Monoclinic Nb4FeSe8 from first principles

The starting structure is that of Nb4FeS8 (C2/m), with S replaced by Se.

Structure relaxed by PBE+D3(BJ) in the program GPAW.

Computing times, on virtual CPUs of a shared server
Method | k-points | One run
PBE+D3(BJ) (GPAW) | 9×5×9 | 12 min on 8 CPUs
One run is the wall time to compute the 13-atom cell from scratch, at fixed geometry with those k-points, plus any analysis of its bands, orbitals and charges, which differs between methods.

The density of states is a broadened average over interpolated bands, and can be 20% or more from the value at the Fermi level itself. The properties listed below are for a state with no moment on Fe.

The crystal is monoclinic (C2/m). Its primitive cell in POSCAR format:
Nb4FeSe8
1.0
0 3.4303 0
-1.3395 0 5.7592
12.4849 -1.7152 -0.0765
Fe Se Nb
1 8 4
Direct
0 0 0
0.8071 0.4688 0.6141
0.3091 0.9742 0.6182
0.6909 0.0258 0.3818
0.1929 0.5312 0.3859
0.5552 0.8913 0.1104
0.0519 0.3929 0.1039
0.9481 0.6071 0.8961
0.4448 0.1087 0.8896
0.6221 0.6138 0.2441
0.1238 0.1388 0.2476
0.3779 0.3862 0.7559
0.8762 0.8612 0.7524

Method | Formation energy (eV/atom) | Volume per atom (Å³) | Density of states within 0.4 eV of E_F (states/eV per atom)
PBE+D3(BJ) | −0.825 | 18.95 | 0.51

It has no band gap in PBE+D3(BJ), and the states at the Fermi level are mainly Nb d and Fe d.